Tetragonal Sn2PbBi2 from first principles

Sn2PbBi2 was modelled from Sn2HgBi2 (I4/mmm) by replacing Hg by Pb.

Structure relaxed by r2SCAN in our DFT code. Relaxed separately: PBEsol (our DFT code), the machine-learned potential PET-OMat-S and optB86b-vdW (VASP).

Computing times, on virtual CPUs of a shared AMD EPYC server
Method | k-points | One run
r2SCAN (our DFT code) | 8×8×8 | 41 s on 1 CPU
r2SCAN (GPAW) | 8×8×8 | not given
PBEsol (our DFT code) | 8×8×8 | 31 s on 1 CPU
optB86b-vdW (VASP) | 8×8×8 | not given
r2SCAN+SOC (our DFT code) | 8×8×8 | 54 s on 2 CPUs
OFR2 (VASP) | 8×8×8 | not given
HSE06 (our DFT code) | 7×7×7 | 46 s on 6 CPUs
PET-OMat-S | n/a | under 1 s on 1 CPU
One run is the wall time to compute the 5-atom cell from scratch, at fixed geometry with those k-points, plus any analysis of its bands, orbitals and charges, which differs between methods.

The cell's proportions changed by 33% as it relaxed. A machine-learned potential finds that this structure, once disturbed, distorts and gains at least 33 meV per atom. The density of states is a broadened average over interpolated bands, and can be 20% or more from the value at the Fermi level itself.

data_Sn2PbBi2
_symmetry_space_group_name_H-M 'I4/mmm'
_symmetry_Int_Tables_number 139
_cell_length_a 4.345
_cell_length_b 4.345
_cell_length_c 16.83
_cell_angle_alpha 90
_cell_angle_beta 90
_cell_angle_gamma 90
loop_
_atom_site_label
_atom_site_fract_x
_atom_site_fract_y
_atom_site_fract_z
Sn1 0 0.5 0.25
Pb1 0 0 0
Bi1 0 0 0.4036

Property | Method and value
Formation energy (eV/atom) | r2SCAN gives 0.169, PBEsol gives 0.070, PET-OMat-S gives 0.101, optB86b-vdW gives 0.069
Volume per atom (Å³) | r2SCAN gives 31.77, PBEsol gives 30.76, PET-OMat-S gives 32.56, optB86b-vdW gives 31.59
Density of states at E_F (states/eV per atom) | r2SCAN gives 0.47, PBEsol gives 0.51, optB86b-vdW gives 0.52
Highest phonon at Γ (cm⁻¹) | PBEsol gives 141, PET-OMat-S gives 130

It has no band gap in r2SCAN, and the states at the Fermi level are mainly Bi p and Sn p. It has none in HSE06 either. SOGGA11 in the program VASP has no result, as its relaxation didn't settle in 14 steps.

At 0 K, PBEsol finds a vibration that is very soft or unstable. In r2SCAN it is unstable against its elements.